Relaxed structures: WMo2S6

Biaxial strain was applied to a sheet of WMo2S6 in its plane. Positive strain is tensile. Only the atoms relaxed in the strained cells.

A sheet of WMo2S6, relaxed in PBE (Quantum ESPRESSO):
9
Lattice="5.5163 0 0 -2.7581 4.7772 0 0 0 16.1325" pbc="T T F"
S 1.838 0.001 6.501
S -0.918 1.592 6.501
S 1.838 3.184 6.501
Mo 3.678 0 8.066
W 0.919 1.592 8.066
Mo -1.839 3.185 8.066
S 1.838 0.001 9.631
S -0.918 1.592 9.631
S 1.838 3.184 9.631

A sheet of WMo2S6, +1.2% biaxial strain in its plane, relaxed in PBE (Quantum ESPRESSO):
9
Lattice="5.5821 0 0 -2.791 4.8342 0 0 0 16.1325" pbc="T T F"
S 1.859 0.002 6.513
S -0.928 1.611 6.513
S 1.859 3.22 6.513
Mo 3.721 0 8.066
W 0.93 1.611 8.066
Mo -1.861 3.223 8.066
S 1.859 0.002 9.619
S -0.928 1.611 9.619
S 1.859 3.22 9.619

A sheet of WMo2S6, +2.4% biaxial strain in its plane, relaxed in PBE (Quantum ESPRESSO):
9
Lattice="5.6483 0 0 -2.8241 4.8916 0 0 0 16.1325" pbc="T T F"
S 1.881 0.004 6.526
S -0.937 1.631 6.526
S 1.881 3.257 6.526
Mo 3.766 0 8.066
W 0.941 1.631 8.066
Mo -1.883 3.261 8.066
S 1.881 0.004 9.606
S -0.937 1.631 9.606
S 1.881 3.257 9.606

A sheet of WMo2S6, +3.6% biaxial strain in its plane, relaxed in PBE (Quantum ESPRESSO):
9
Lattice="5.7145 0 0 -2.8572 4.9489 0 0 0 16.1325" pbc="T T F"
S 1.902 0.005 6.537
S -0.946 1.65 6.537
S 1.902 3.294 6.537
Mo 3.81 0 8.066
W 0.952 1.65 8.066
Mo -1.905 3.299 8.066
S 1.902 0.005 9.595
S -0.946 1.65 9.595
S 1.902 3.294 9.595
